Relaxed structures: AgAlO2

In AgAlO2, one O atom in 16 was replaced by N, F or Cl. All runs used one cell of 32 atoms, in which the atoms and the lattice relaxed.

N substituting for O in AgAlO2 (P63/mmc), 1 in 16, spin-polarized, relaxed in PBEsol (VASP):
{"group": "P3m1", "cell": {"a": 5.78, "c": 12.13}, "sites": [["Ag", "1a", 0, 0, 0.2516], ["Ag", "1c", "2/3", "1/3", 0.7487], ["Ag", "3d", 0.0004, 0.5002, 0.2512], ["Ag", "3d", 0.1672, 0.3344, 0.7501], ["Al", "1b", "1/3", "2/3", 0.0005], ["Al", "1b", "1/3", "2/3", 0.5006], ["Al", "3d", 0.3311, 0.1656, 0.4973], ["Al", "3d", 0.333, 0.1665, 0.0005], ["N", "1a", 0, 0, 0.4152], ["O", "1a", 0, 0, 0.0792], ["O", "1c", "2/3", "1/3", 0.5774], ["O", "1c", "2/3", "1/3", 0.9216], ["O", "3d", 0.0015, 0.5008, 0.4215], ["O", "3d", 0.1667, 0.3335, 0.922], ["O", "3d", 0.1668, 0.3336, 0.5799], ["O", "3d", 0.5001, 0.0002, 0.0794]]}

F substituting for O in AgAlO2 (P63/mmc), 1 in 16, relaxed in PBEsol (VASP):
{"group": "P3m1", "cell": {"a": 5.756, "c": 12.449}, "sites": [["Ag", "1a", 0, 0, 0.2377], ["Ag", "1c", "2/3", "1/3", 0.7551], ["Ag", "3d", 0.1666, 0.3333, 0.7502], ["Ag", "3d", 0.5004, 0.0008, 0.2489], ["Al", "1b", "1/3", "2/3", 0.4991], ["Al", "1b", "1/3", "2/3", 0.9981], ["Al", "3d", 0.3336, 0.1668, 0.9971], ["Al", "3d", 0.3456, 0.1728, 0.5085], ["F", "1a", 0, 0, 0.4261], ["O", "1a", 0, 0, 0.0684], ["O", "1c", "2/3", "1/3", 0.5862], ["O", "1c", "2/3", "1/3", 0.9209], ["O", "3d", 0.0002, 0.5001, 0.0749], ["O", "3d", 0.1643, 0.3286, 0.578], ["O", "3d", 0.1678, 0.3355, 0.9185], ["O", "3d", 0.5024, 0.0047, 0.4268]]}

Cl substituting for O in AgAlO2 (P63/mmc), 1 in 16, relaxed in PBEsol (VASP):
{"group": "P3m1", "cell": {"a": 5.793, "c": 12.69}, "sites": [["Ag", "1a", 0, 0, 0.2178], ["Ag", "1c", "2/3", "1/3", 0.7584], ["Ag", "3d", 0.1665, 0.3329, 0.7517], ["Ag", "3d", 0.5003, 0.0007, 0.2492], ["Al", "1b", "1/3", "2/3", 0.5021], ["Al", "1b", "1/3", "2/3", 0.9969], ["Al", "3d", 0.3361, 0.1681, 0.9935], ["Al", "3d", 0.3531, 0.1766, 0.517], ["Cl", "1a", 0, 0, 0.3959], ["O", "1a", 0, 0, 0.0605], ["O", "1c", "2/3", "1/3", 0.5943], ["O", "1c", "2/3", "1/3", 0.9197], ["O", "3d", 0.1623, 0.3246, 0.5827], ["O", "3d", 0.1682, 0.3364, 0.9171], ["O", "3d", 0.5002, 0.0005, 0.0709], ["O", "3d", 0.5035, 0.007, 0.4361]]}
